Relaxed structures: Ga2Al2SiO8

Films of Ga2Al2SiO8 with (001) faces were cut to different thicknesses. Each has the bulk's composition, and bare surfaces. Indices refer to the conventional cell of the ordered crystal (C2/m). The in-plane lattice was held at the bulk's, and all atoms relaxed.

Ga2Al2SiO8 (C2/m), relaxed in PBEsol (VASP):
{"group": "C2/m", "cell": {"a": 11.998, "b": 2.894, "c": 9.187, "beta": 125.9}, "sites": [["Al", "4i", 0.2459, 0, 0.6404], ["Ga", "4i", 0.0403, 0.5, 0.7208], ["O", "4i", 0.0617, 0.5, 0.9364], ["O", "4i", 0.1198, 0, 0.6976], ["O", "4i", 0.1489, 0.5, 0.4652], ["O", "4i", 0.1527, 0, 0.2141], ["Si", "2a", 0, 0, 0]]}

The (001) surface of Ga2Al2SiO8 (C2/m), 7.4 Å film, relaxed in PBEsol (VASP):
13
Lattice="2.8944 0 0 -1.4472 5.9987 0 0 0 19.9242" pbc="T T F"
O 1.447 5.484 6.559
O 0 2.645 7.209
Ga 1.447 3.869 7.34
Al 0 0.835 7.669
O 1.447 0.685 8.708
O 1.447 4.557 9.154
Si 0 5.388 9.962
O 0 0.221 10.77
O 0 4.093 11.216
Al 1.447 3.943 12.255
Ga 0 0.909 12.584
O 1.447 2.133 12.716
O 1.447 5.292 13.366

The (001) surface of Ga2Al2SiO8 (C2/m), 14.9 Å film, relaxed in PBEsol (VASP):
26
Lattice="2.8944 0 0 -1.4472 5.9987 0 0 0 27.3662" pbc="T T F"
O 1.447 5.461 6.528
O 0 2.675 7.214
Ga 1.447 3.892 7.391
Al 0 0.852 7.582
O 1.447 0.674 8.589
O 1.447 4.571 9.241
Si 0 5.508 9.957
O 0 0.49 10.571
O 0 4.644 11.469
Ga 0 1.418 12.133
O 1.447 2.482 12.278
Al 1.447 4.311 12.594
O 0 0.083 13.439
O 0 4.084 13.927
Al 0 5.855 14.772
O 1.447 1.685 15.088
Ga 0 2.75 15.233
O 1.447 5.522 15.897
O 0 3.678 16.795
Si 1.447 4.658 17.409
O 0 5.595 18.125
O 1.447 3.493 18.777
Al 0 3.315 19.784
Ga 1.447 0.275 19.976
O 0 1.492 20.152
O 0 4.704 20.838

The (001) surface of Ga2Al2SiO8 (C2/m), 22.3 Å film, relaxed in PBEsol (VASP):
39
Lattice="2.8944 0 0 -1.4472 5.9987 0 0 0 34.8081" pbc="T T F"
O 1.447 5.431 6.525
O 0 2.649 7.214
Ga 1.447 3.865 7.393
Al 0 0.824 7.575
O 1.447 0.646 8.579
O 1.447 4.547 9.244
Si 0 5.49 9.955
O 0 0.478 10.558
O 0 4.642 11.475
Ga 0 1.426 12.106
O 1.447 2.483 12.261
Al 1.447 4.303 12.602
O 0 0.104 13.423
O 0 4.08 13.928
Al 0 5.885 14.732
O 1.447 1.718 15.138
Ga 0 2.803 15.307
O 1.447 5.467 15.817
O 0 3.698 16.92
Si 1.447 4.778 17.404
O 0 5.857 17.888
O 1.447 4.088 18.991
Ga 1.447 0.754 19.501
O 0 1.838 19.671
Al 0 3.671 20.076
O 0 5.475 20.88
O 1.447 3.453 21.386
Al 1.447 5.253 22.206
O 0 1.074 22.547
Ga 1.447 2.13 22.702
O 0 4.913 23.333
O 1.447 3.078 24.25
Si 0 4.065 24.853
O 1.447 5.008 25.564
O 0 2.91 26.229
Al 1.447 2.733 27.233
Ga 1.447 5.69 27.415
O 1.447 0.908 27.594
O 1.447 4.124 28.283
